TlGaSSe (P63mc)

TlGaSSe was built from InGaSSe (P63mc; itself made from InSe by substitution) by replacing In by Tl.

How was it computed?
r2SCAN+D3(BJ): meta-GGA DFT (VASP), gave the structure
HSE06+D3(BJ): hybrid DFT (VASP), at the r2SCAN+D3(BJ) geometry
rev-vdW-DF2: plane-wave DFT (VASP), relaxed for itself

Computing times, on virtual CPUs of a shared Intel Xeon server
Method | k-points | One run
r2SCAN+D3(BJ) (VASP) | 12×12×3 | not given
r2SCAN+D3(BJ) (GPAW) | 12×12×3 | 2.7 min on 6 CPUs
rev-vdW-DF2 (VASP) | 12×12×3 | not given
r2SCAN+D4 (VASP) | 12×12×3 | not given
PBE0 (VASP) | 7×7×1 | not given
HSE06+D3(BJ) (VASP) | 7×7×1 | not given
One run is the wall time to compute the 8-atom cell from scratch, at fixed geometry with those k-points, plus any analysis of its bands, orbitals and charges, which differs between methods.

Spin-orbit coupling is left out of the properties listed below, though the crystal holds Tl. The formation energy's elemental references include the S8 molecule.

Where are the atoms?
{"space_group": "P63mc (No. 186)", "abc_angstrom": [3.818, 3.818, 16.256], "angles": [90, 90, 120], "sites": [["S", "2b", 0.6667, 0.3333, 0.1035], ["Ga", "2b", 0.3333, 0.6667, 0.1611], ["Se", "2b", 0.6667, 0.3333, 0.4136], ["Tl", "2b", 0.3333, 0.6667, 0.3218]]}

What is known of its stability?
At 0 K, the machine-learned potential MACE-MPA-0+D3(BJ) finds no imaginary vibration in a supercell of 32 atoms.

What does the calculation predict?
Method | Band gap (eV) | Formation energy (eV/atom) | Volume per atom (Å³) | Harmonic-mean electron mass (m_e)
r2SCAN+D3(BJ) | 0.44 | −0.443 | 25.66 | 0.100
HSE06+D3(BJ) | 0.86 | n/a | n/a | n/a
rev-vdW-DF2 | 0.03 | −0.346 | 26.18 | n/a

In r2SCAN+D3(BJ) the gap is direct; the valence edge is mainly Se p. PBE0 typically makes a semiconductor's gap 0.5 eV too wide. The hybrid PBE0 in the program VASP disagrees on the band gap, giving 1.43 eV. BEEF-vdW in the program VASP disagrees on the volume per atom, giving 28.90 Å³.